Relaxed structures: NbSi2C3

In NbSi2C3, every Nb atom was replaced by Mo or Ta. Each began in the structure of NbSi2C3, and the atoms and the lattice relaxed within its symmetry.

NbSi2C3 (I-4m2), relaxed in AM05 (Quantum ESPRESSO):
{"group": "I-4m2", "cell": {"a": 3.159, "c": 13.933}, "sites": [["C", "2a", 0, 0, 0], ["C", "4e", 0, 0, 0.3463], ["Nb", "2c", 0, 0.5, 0.25], ["Si", "4f", 0, 0.5, 0.5779]]}

NbSi2C3 (I-4m2), relaxed in MS-B86bl (VASP):
{"group": "I-4m2", "cell": {"a": 3.174, "c": 13.995}, "sites": [["C", "2a", 0, 0, 0], ["C", "4e", 0, 0, 0.3466], ["Nb", "2c", 0, 0.5, 0.25], ["Si", "4f", 0, 0.5, 0.5778]]}

NbSi2C3 (I-4m2), relaxed in SCAN (GPAW):
{"group": "I-4m2", "cell": {"a": 3.169, "c": 13.933}, "sites": [["C", "2a", 0, 0, 0], ["C", "4e", 0, 0, 0.3463], ["Nb", "2c", 0, 0.5, 0.25], ["Si", "4f", 0, 0.5, 0.578]]}

NbSi2C3 (I-4m2), relaxed in optB88-vdW (CP2K):
{"group": "I-4m2", "cell": {"a": 3.171, "c": 14.149}, "sites": [["C", "2a", 0, 0, 0], ["C", "4e", 0, 0, 0.3478], ["Nb", "2c", 0, 0.5, 0.25], ["Si", "4f", 0, 0.5, 0.5773]]}

MoSi2C3 (I-4m2), relaxed in r2SCAN (our DFT code):
{"group": "I-4m2", "cell": {"a": 3.103, "c": 14.023}, "sites": [["C", "2a", 0, 0, 0], ["C", "4e", 0, 0, 0.345], ["Mo", "2c", 0, 0.5, 0.25], ["Si", "4f", 0, 0.5, 0.578]]}

MoSi2C3 (I-4m2), relaxed in MS-B86bl (VASP):
{"group": "I-4m2", "cell": {"a": 3.112, "c": 14.065}, "sites": [["C", "2a", 0, 0, 0], ["C", "4e", 0, 0, 0.345], ["Mo", "2c", 0, 0.5, 0.25], ["Si", "4f", 0, 0.5, 0.5782]]}

TaSi2C3 (I-4m2), relaxed in AM05 (Quantum ESPRESSO):
{"group": "I-4m2", "cell": {"a": 3.167, "c": 13.864}, "sites": [["C", "2a", 0, 0, 0], ["C", "4e", 0, 0, 0.3458], ["Si", "4f", 0, 0.5, 0.578], ["Ta", "2c", 0, 0.5, 0.25]]}

TaSi2C3 (I-4m2), relaxed in MS-B86bl (VASP):
{"group": "I-4m2", "cell": {"a": 3.181, "c": 13.923}, "sites": [["C", "2a", 0, 0, 0], ["C", "4e", 0, 0, 0.346], ["Si", "4f", 0, 0.5, 0.578], ["Ta", "2c", 0, 0.5, 0.25]]}

TaSi2C3 (I-4m2), relaxed in SCAN (GPAW):
{"group": "I-4m2", "cell": {"a": 3.176, "c": 13.823}, "sites": [["C", "2a", 0, 0, 0], ["C", "4e", 0, 0, 0.3453], ["Si", "4f", 0, 0.5, 0.5783], ["Ta", "2c", 0, 0.5, 0.25]]}

TaSi2C3 (I-4m2), relaxed in optB88-vdW (CP2K):
{"group": "I-4m2", "cell": {"a": 3.182, "c": 13.978}, "sites": [["C", "2a", 0, 0, 0], ["C", "4e", 0, 0, 0.3459], ["Si", "4f", 0, 0.5, 0.5781], ["Ta", "2c", 0, 0.5, 0.25]]}
